Relaxed structures: SnSe2

Biaxial strain was applied to SnSe2 in the (10-10) plane. Positive strain is tensile. The atoms and the rest of the lattice relaxed, so that the only stress is the imposed one.

SnSe2 (P-3m1), relaxed in HSE06+D3 (VASP):
{"group": "P-3m1", "cell": {"a": 3.813, "c": 6.421}, "sites": [["Se", "2d", "1/3", "2/3", 0.2434], ["Sn", "1a", 0, 0, 0]]}

SnSe2 (P-3m1), -0.75% biaxial strain in the (10-10) plane, relaxed in HSE06+D3 (VASP):
{"group": "C2/m", "cell": {"a": 6.62, "b": 3.784, "c": 6.373, "beta": 90.06}, "sites": [["Se", "4i", 0.1666, 0.5, 0.7544], ["Sn", "2a", 0, 0, 0]]}

SnSe2 (P-3m1), -0.75% biaxial strain in the (10-10) plane, relaxed in rev-vdW-DF2 (VASP):
{"group": "C2/m", "cell": {"a": 6.719, "b": 3.837, "c": 6.048, "beta": 90.12}, "sites": [["Se", "4i", 0.1666, 0.5, 0.7353], ["Sn", "2a", 0, 0, 0]]}

SnSe2 (P-3m1), -0.75% biaxial strain in the (10-10) plane, relaxed in r2SCAN+D3(BJ) (VASP):
{"group": "C2/m", "cell": {"a": 6.646, "b": 3.797, "c": 6.175, "beta": 90.06}, "sites": [["Se", "4i", 0.1667, 0.5, 0.7449], ["Sn", "2a", 0, 0, 0]]}

SnSe2 (P-3m1), -0.75% biaxial strain in the (10-10) plane, relaxed in r2SCAN+rVV10 (VASP):
{"group": "C2/m", "cell": {"a": 6.654, "b": 3.802, "c": 6.184, "beta": 90.08}, "sites": [["Se", "4i", 0.1666, 0.5, 0.7448], ["Sn", "2a", 0, 0, 0]]}

SnSe2 (P-3m1), +0.75% biaxial strain in the (10-10) plane, relaxed in HSE06+D3 (VASP):
{"group": "C2/m", "cell": {"a": 6.589, "b": 3.842, "c": 6.469, "beta": 90.07}, "sites": [["Se", "4i", 0.1669, 0.5, 0.2412], ["Sn", "2a", 0, 0, 0]]}

SnSe2 (P-3m1), +0.75% biaxial strain in the (10-10) plane, relaxed in rev-vdW-DF2 (VASP):
{"group": "C2/m", "cell": {"a": 6.673, "b": 3.895, "c": 6.139, "beta": 90.09}, "sites": [["Se", "4i", 0.1667, 0.5, 0.2605], ["Sn", "2a", 0, 0, 0]]}

SnSe2 (P-3m1), +0.75% biaxial strain in the (10-10) plane, relaxed in r2SCAN+D3(BJ) (VASP):
{"group": "C2/m", "cell": {"a": 6.608, "b": 3.855, "c": 6.269, "beta": 90.04}, "sites": [["Se", "4i", 0.1666, 0.5, 0.2509], ["Sn", "2a", 0, 0, 0]]}

SnSe2 (P-3m1), +0.75% biaxial strain in the (10-10) plane, relaxed in r2SCAN+rVV10 (VASP):
{"group": "C2/m", "cell": {"a": 6.616, "b": 3.859, "c": 6.277, "beta": 90.05}, "sites": [["Se", "4i", "1/6", 0.5, 0.2511], ["Sn", "2a", 0, 0, 0]]}

SnSe2 (P-3m1), +1.5% biaxial strain in the (10-10) plane, relaxed in HSE06+D3 (VASP):
{"group": "C2/m", "cell": {"a": 6.574, "b": 3.87, "c": 6.517, "beta": 90.0}, "sites": [["Se", "4i", 0.1665, 0.5, 0.761], ["Sn", "2a", 0, 0, 0]]}

SnSe2 (P-3m1), +1.5% biaxial strain in the (10-10) plane, relaxed in rev-vdW-DF2 (VASP):
{"group": "C2/m", "cell": {"a": 6.651, "b": 3.924, "c": 6.185, "beta": 90.15}, "sites": [["Se", "4i", 0.1666, 0.5, 0.2584], ["Sn", "2a", 0, 0, 0]]}

SnSe2 (P-3m1), +1.5% biaxial strain in the (10-10) plane, relaxed in r2SCAN+D3(BJ) (VASP):
{"group": "C2/m", "cell": {"a": 6.59, "b": 3.883, "c": 6.315, "beta": 90.09}, "sites": [["Se", "4i", 0.1667, 0.5, 0.2488], ["Sn", "2a", 0, 0, 0]]}

SnSe2 (P-3m1), +1.5% biaxial strain in the (10-10) plane, relaxed in r2SCAN+rVV10 (VASP):
{"group": "C2/m", "cell": {"a": 6.597, "b": 3.888, "c": 6.324, "beta": 90.12}, "sites": [["Se", "4i", 0.1668, 0.5, 0.2489], ["Sn", "2a", 0, 0, 0]]}

SnSe2 (P-3m1), +1.5% biaxial strain in the (10-10) plane, other dimensions held, relaxed in HSE06+D3 (VASP):
{"group": "C2/m", "cell": {"a": 6.604, "b": 3.87, "c": 6.517, "beta": 90.0}, "sites": [["Se", "4i", 0.1666, 0.5, 0.2386], ["Sn", "2a", 0, 0, 0]]}

SnSe2 (P-3m1), +1.5% biaxial strain in the (10-10) plane, other dimensions held, relaxed in rev-vdW-DF2 (VASP):
{"group": "C2/m", "cell": {"a": 6.695, "b": 3.924, "c": 6.185, "beta": 90.0}, "sites": [["Se", "4i", 0.1664, 0.5, 0.2578], ["Sn", "2a", 0, 0, 0]]}

SnSe2 (P-3m1), +1.5% biaxial strain in the (10-10) plane, other dimensions held, relaxed in r2SCAN+D3(BJ) (VASP):
{"group": "C2/m", "cell": {"a": 6.627, "b": 3.883, "c": 6.315, "beta": 90.0}, "sites": [["Se", "4i", 0.1665, 0.5, 0.2483], ["Sn", "2a", 0, 0, 0]]}

SnSe2 (P-3m1), +1.5% biaxial strain in the (10-10) plane, other dimensions held, relaxed in r2SCAN+rVV10 (VASP):
{"group": "C2/m", "cell": {"a": 6.634, "b": 3.888, "c": 6.324, "beta": 90.0}, "sites": [["Se", "4i", 0.1665, 0.5, 0.2484], ["Sn", "2a", 0, 0, 0]]}
